Relaxed structures: PdAg5Sn2

One point defect at a time was put into PdAg5Sn2: Pd vacancy; Sn vacancy (next to 3 Ag, 3 Pd and 6 Sn); Sn interstitial. The perfect cell has 32 atoms. Its lattice was held, and the atoms relaxed.

PdAg5Sn2 (P3m1), relaxed in PBEsol:
{"group": "P3m1", "cell": {"a": 3.064, "c": 18.109}, "sites": [["Ag", "1a", 0, 0, 0.1226], ["Ag", "1a", 0, 0, 0.3675], ["Ag", "1a", 0, 0, 0.636], ["Ag", "1b", "1/3", "2/3", 0.2451], ["Ag", "1b", "1/3", "2/3", 0.758], ["Pd", "1a", 0, 0, 0.878], ["Sn", "1b", "1/3", "2/3", 0.5024], ["Sn", "1b", "1/3", "2/3", 0.9904]]}

A neutral Pd vacancy in PdAg5Sn2 (P3m1), 32-atom cell, relaxed in PBEsol:
{"group": "P3m1", "cell": {"a": 6.128, "c": 18.109}, "sites": [["Ag", "1a", 0, 0, 0.2428], ["Ag", "1a", 0, 0, 0.7575], ["Ag", "1b", "1/3", "2/3", 0.1227], ["Ag", "1b", "1/3", "2/3", 0.3671], ["Ag", "1b", "1/3", "2/3", 0.6382], ["Ag", "3d", 0.0068, 0.5034, 0.7621], ["Ag", "3d", 0.3317, 0.1659, 0.367], ["Ag", "3d", 0.3369, 0.1684, 0.6383], ["Ag", "3d", 0.3397, 0.1699, 0.1204], ["Ag", "3d", 0.5006, 0.0012, 0.2443], ["Pd", "3d", 0.3257, 0.1629, 0.8779], ["Sn", "1a", 0, 0, 0.5042], ["Sn", "1a", 0, 0, 0.9929], ["Sn", "3d", 0.0002, 0.5001, 0.503], ["Sn", "3d", 0.0075, 0.5038, 0.9858]]}

A neutral Sn vacancy (next to 3 Ag, 3 Pd and 6 Sn) in PdAg5Sn2 (P3m1), 32-atom cell, relaxed in PBEsol:
{"group": "P3m1", "cell": {"a": 6.128, "c": 18.109}, "sites": [["Ag", "1a", 0, 0, 0.241], ["Ag", "1a", 0, 0, 0.7592], ["Ag", "1b", "1/3", "2/3", 0.1194], ["Ag", "1b", "1/3", "2/3", 0.3644], ["Ag", "1b", "1/3", "2/3", 0.6401], ["Ag", "3d", 0.3266, 0.1633, 0.1176], ["Ag", "3d", 0.3314, 0.1657, 0.3651], ["Ag", "3d", 0.3378, 0.1689, 0.6386], ["Ag", "3d", 0.5012, 0.0023, 0.2415], ["Ag", "3d", 0.5025, 0.005, 0.7629], ["Pd", "1b", "1/3", "2/3", 0.8804], ["Pd", "3d", 0.311, 0.1555, 0.883], ["Sn", "1a", 0, 0, 0.5051], ["Sn", "3d", 0.0004, 0.5002, 0.5014], ["Sn", "3d", 0.5017, 0.0034, 0.99]]}

A neutral Sn interstitial in PdAg5Sn2 (P3m1), 32-atom cell, relaxed in PBEsol (doubtful: the cell, or its vacuum, may be too small for this result):
33
Lattice="6.1275 0 0 -3.0638 5.3066 0 0 0 18.1095" pbc="T T T"
Sn 2.827 1.617 0.006
Ag -1.301 2.342 2.115
Ag 1.001 1.011 2.154
Ag 2.485 3.616 2.182
Ag 0.206 4.947 2.216
Ag 5.24 0.384 4.065
Ag 2.909 1.687 4.124
Ag -1.699 4.263 4.112
Ag 0.568 2.917 4.217
Ag 0.244 5.015 5.986
Ag 0.989 0.914 6.129
Ag 4.688 2.084 6.23
Sn 2.672 3.823 6.209
Ag 0.565 3.029 7.687
Sn 2.847 0.933 8.51
Sn -1.906 3.61 8.979
Sn 0.063 1.24 9.606
Sn 1.42 4.204 9.881
Ag 4.314 2.49 11.587
Ag -0.439 5.25 11.58
Ag 1.238 2.406 11.871
Ag 2.869 5.125 11.969
Ag 2.911 1.574 13.822
Ag -1.663 4.161 13.858
Ag 1.152 4.297 13.876
Ag -0.341 1.646 13.96
Pd 1.387 2.469 15.915
Pd 2.879 5.051 15.908
Pd 4.248 2.528 16.034
Pd -0.324 5.211 16.023
Sn -0.208 1.576 17.777
Sn 1.293 4.248 17.841
Sn -1.775 4.273 18.096
